Computed properties of AgSn2InTe4 (Imma)

This crystal was built from AgSn2InTe4 (P2/m) by rearranging the Ag and Sn atoms into a pattern of space group Imma.

Structure relaxed by r2SCAN in the program VASP. Relaxed separately: PBEsol (VASP) and the machine-learned potential PET-OMAD-S.

Computing times, on virtual CPUs of a shared Intel Xeon server
Method | k-points | One run
r2SCAN (VASP) | 5×5×5 | not given
r2SCAN (GPAW) | 5×5×5 | 32 min on 8 CPUs
PBEsol (VASP) | 5×5×5 | not given
TM (VASP) | 5×5×5 | not given
PET-OMAD-S | n/a | under 1 s on 1 CPU
One run is the wall time to compute the 16-atom cell from scratch, at fixed geometry with those k-points, plus any analysis of its bands, orbitals and charges, which differs between methods.

A machine-learned potential finds that this structure, once disturbed, distorts and gains at least 9 meV per atom. The density of states is a broadened average over interpolated bands, and can be 20% or more from the value at the Fermi level itself.

The crystal is orthorhombic (Imma). Its primitive cell in POSCAR format:
AgSn2InTe4
1.0
0 5.1014 7.1354
4.3855 2.4669 -7.155
-4.3855 2.4669 -7.155
Ag Sn In Te
2 4 2 8
Direct
0 0 0
0.5 0.5 0.5
0 0.5 0.5
0 0 0.5
0 0.5 0
0.5 0 0
0.5 0.5 0
0.5 0 0.5
0.7472 0.25 0.25
0.7448 0.75 0.75
0.2528 0.75 0.75
0.2552 0.25 0.25
0.2529 0.2529 0.7529
0.2529 0.7529 0.2529
0.7471 0.2471 0.7471
0.7471 0.7471 0.2471

Method | Formation energy (eV/atom) | Volume per atom (Å³) | Density of states within 0.4 eV of E_F (states/eV per atom)
r2SCAN | −0.230 | 29.66 | 0.39
PBEsol | −0.197 | 28.51 | 0.42
PET-OMAD-S | −0.211 | 28.36 | n/a

It has no band gap in r2SCAN.

At 0 K, PET-OMAD-S finds it unstable, with imaginary vibration at the zone centre (down to 36i cm⁻¹). In r2SCAN another ordering, of space group Cmmm, lies 28 meV/atom lower.